Relaxed structures: HfSnGeSiO8

In HfSnGeSiO8, every O atom was replaced by S or Se. Each began in the structure of HfSnGeSiO8, and the atoms and the lattice relaxed within its symmetry.

HfSnGeSiO8 (P2), relaxed in PBEsol (VASP):
{"group": "P2", "cell": {"a": 4.767, "b": 10.546, "c": 4.772, "beta": 90.02}, "sites": [["Ge", "1b", 0, 0.7502, 0.5], ["Ge", "1c", 0.5, 0.2479, 0], ["Hf", "1c", 0.5, 0.7515, 0], ["Hf", "1d", 0.5, 0.9981, 0.5], ["O", "2e", 0.1731, 0.67, 0.2241], ["O", "2e", 0.1747, 0.0764, 0.7511], ["O", "2e", 0.2246, 0.3311, 0.8273], ["O", "2e", 0.2493, 0.4224, 0.3292], ["O", "2e", 0.2525, 0.9203, 0.1692], ["O", "2e", 0.2768, 0.8319, 0.6701], ["O", "2e", 0.3279, 0.1669, 0.2791], ["O", "2e", 0.3324, 0.5812, 0.754], ["Si", "1a", 0, 0.9987, 0], ["Si", "1d", 0.5, 0.502, 0.5], ["Sn", "1a", 0, 0.5008, 0], ["Sn", "1b", 0, 0.2504, 0.5]]}
